Crystal record: InGa4N3Sb2 (Cm)

This crystal was built from InGa4As3Sb2 (Cm; itself made from GaAs by substitution) by replacing As by N.

Method
The geometry is from PBEsol (VASP, 520 eV cutoff) under symmetry constraints. Values from the machine-learned potential SevenNet-0 follow a separate relaxation.

Computing times, on virtual CPUs of a shared server
Method | k-points | One run
PBEsol (VASP) | 9×9×9 | 2.5 min on 16 CPUs
SevenNet-0 | n/a | under 1 s on 1 CPU
One run is the wall time to compute the 10-atom cell from scratch, at fixed geometry with those k-points, plus any analysis of its bands, orbitals and charges, which differs between methods.

An atom moved by 1.2 Å as the cell relaxed, so its bonds may not be those that it was built with. The cell's proportions changed by 48% as it relaxed. The density of states is a broadened average over interpolated bands, and can be 20% or more from the value at the Fermi level itself.

Structure
{"space_group": "Cm (No. 8)", "abc_angstrom": [11.005, 3.247, 11.071], "angles": [90, 112.28, 90], "sites": [["Ga", "2a", 0.984, 0, 0.1174], ["Ga", "2a", 0.8295, 0, 0.2818], ["Ga", "2a", 0.1706, 0, 0.6684], ["Ga", "2a", 0.6017, 0, 0.4013], ["N", "2a", 0.0161, 0, 0.3133], ["N", "2a", 0.7871, 0, 0.4319], ["N", "2a", 0.589, 0, 0.5763], ["In", "2a", 0.3856, 0, 0.5623], ["Sb", "2a", 0.4116, 0, 0.8302], ["Sb", "2a", 0.2247, 0, 0.0671]]}

Properties
Property | PBEsol | SevenNet-0
Formation energy (eV/atom) | −0.095 | 0.006
Volume per atom (Å³) | 18.30 | 21.29
Bulk modulus (GPa) | n/a | 17
Density of states at E_F (states/eV per atom) | 0.13 | n/a

It has no band gap in PBEsol.

Stability
At 0 K, SevenNet-0 finds it unstable, with imaginary vibration in a supercell of 80 atoms (down to 82i cm⁻¹).